Relaxed structures: LaPd2Ga3

One point defect at a time was put into LaPd2Ga3: Ga vacancy; Ga-on-Pd antisite. The perfect cell has 36 atoms. Its lattice was held, and the atoms relaxed.

A neutral Ga vacancy in LaPd2Ga3 (P6/mmm), 36-atom cell, relaxed in r2SCAN:
{"group": "C2/m", "cell": {"a": 16.294, "b": 9.407, "c": 10.18, "beta": 122.24}, "sites": [["Ga", "2b", 0, 0.5, 0], ["Ga", "4e", 0.25, 0.25, 0], ["Ga", "4f", 0.25, 0.25, 0.5], ["Ga", "4i", 0.1647, 0, 0.9941], ["Ga", "4i", 0.1651, 0.5, 0.5002], ["Ga", "8j", 0.0826, 0.2423, 0.5011], ["Ga", "8j", 0.0831, 0.249, 0.0002], ["La", "4i", 0.082, 0, 0.2445], ["La", "4i", 0.0864, 0.5, 0.7588], ["La", "4i", 0.2473, 0.5, 0.2437], ["Pd", "8j", 0.0806, 0.169, 0.7428], ["Pd", "8j", 0.0827, 0.3329, 0.2526], ["Pd", "8j", 0.2489, 0.3334, 0.7495]]}

A neutral Ga vacancy in LaPd2Ga3 (P6/mmm), 36-atom cell, relaxed in PBEsol:
{"group": "C2/m", "cell": {"a": 16.179, "b": 9.341, "c": 10.095, "beta": 122.29}, "sites": [["Ga", "2b", 0, 0.5, 0], ["Ga", "4e", 0.25, 0.25, 0], ["Ga", "4f", 0.25, 0.25, 0.5], ["Ga", "4i", 0.164, 0.5, 0.5002], ["Ga", "4i", 0.1652, 0, 0.9955], ["Ga", "8j", 0.0828, 0.2363, 0.5009], ["Ga", "8j", 0.0833, 0.2493, 0.0007], ["La", "4i", 0.0819, 0, 0.243], ["La", "4i", 0.0862, 0.5, 0.7586], ["La", "4i", 0.2463, 0.5, 0.2423], ["Pd", "8j", 0.0812, 0.1676, 0.7444], ["Pd", "8j", 0.0825, 0.3327, 0.2532], ["Pd", "8j", 0.2482, 0.3334, 0.7486]]}

A neutral Ga-on-Pd antisite in LaPd2Ga3 (P6/mmm), 36-atom cell, relaxed in r2SCAN:
{"group": "R32", "cell": {"a": 9.407, "c": 25.829}, "sites": [["Ga", "3a", 0, 0, 0], ["Ga", "18f", 0.0001, 0.8313, 0.9149], ["Ga", "18f", 0.0039, 0.8358, 0.4165], ["Ga", "18f", 0.0043, 0.836, 0.2499], ["La", "9d", 0, 0.3366, 0], ["La", "9e", 0, 0.3341, 0.5], ["Pd", "3b", 0, 0, 0.5], ["Pd", "6c", 0, 0, 0.1665], ["Pd", "6c", 0, 0, 0.3333], ["Pd", "9d", 0, 0.6716, 0], ["Pd", "9e", 0, 0.6694, 0.5]]}

A neutral Ga-on-Pd antisite in LaPd2Ga3 (P6/mmm), 36-atom cell, relaxed in PBEsol:
{"group": "R32", "cell": {"a": 9.341, "c": 25.601}, "sites": [["Ga", "3a", 0, 0, 0], ["Ga", "18f", 0.0001, 0.8313, 0.9149], ["Ga", "18f", 0.0041, 0.836, 0.4165], ["Ga", "18f", 0.0045, 0.836, 0.25], ["La", "9d", 0, 0.3356, 0], ["La", "9e", 0, 0.3344, 0.5], ["Pd", "3b", 0, 0, 0.5], ["Pd", "6c", 0, 0, 0.1667], ["Pd", "6c", 0, 0, 0.3333], ["Pd", "9d", 0, 0.6698, 0], ["Pd", "9e", 0, 0.6697, 0.5]]}
